Relaxed structures: In3GaTe2Se2

Biaxial strain was applied to In3GaTe2Se2 in the (100) plane. Positive strain is tensile. Indices refer to the conventional cell of the ordered crystal (F222). On the tetragonal axes of the simpler crystal in which Se and Te aren't told apart, (100) is of the type {001}. The atoms and the rest of the lattice relaxed, so that the only stress is the imposed one.

In3GaTe2Se2 (F222), +0.5% biaxial strain in the (100) plane, relaxed in PBE (GPAW):
{"group": "F222", "cell": {"a": 7.017, "b": 11.712, "c": 11.82}, "sites": [["Ga", "4a", 0, 0, 0], ["In", "4b", 0, 0, 0.5], ["In", "8j", 0.0096, 0.25, 0.75], ["Se", "8i", 0.25, 0.0754, 0.75], ["Te", "8h", 0.25, 0.25, 0.0657]]}

In3GaTe2Se2 (F222), +1% biaxial strain in the (100) plane, relaxed in PBE (GPAW):
{"group": "F222", "cell": {"a": 7.002, "b": 11.771, "c": 11.879}, "sites": [["Ga", "4a", 0, 0, 0], ["In", "4b", 0, 0, 0.5], ["In", "8j", 0.0095, 0.25, 0.75], ["Se", "8i", 0.25, 0.0761, 0.75], ["Te", "8h", 0.25, 0.25, 0.0662]]}

In3GaTe2Se2 (F222), +1.5% biaxial strain in the (100) plane, relaxed in PBE (GPAW):
{"group": "F222", "cell": {"a": 6.989, "b": 11.829, "c": 11.937}, "sites": [["Ga", "4a", 0, 0, 0], ["In", "4b", 0, 0, 0.5], ["In", "8j", 0.0093, 0.25, 0.75], ["Se", "8i", 0.25, 0.0768, 0.75], ["Te", "8h", 0.25, 0.25, 0.0668]]}

In3GaTe2Se2 (F222), +1.5% biaxial strain in the (100) plane, other dimensions held, relaxed in PBE (GPAW):
{"group": "F222", "cell": {"a": 7.032, "b": 11.829, "c": 11.937}, "sites": [["Ga", "4a", 0, 0, 0], ["In", "4b", 0, 0, 0.5], ["In", "8j", 0.0095, 0.25, 0.75], ["Se", "8i", 0.25, 0.0773, 0.75], ["Te", "8h", 0.25, 0.25, 0.0673]]}
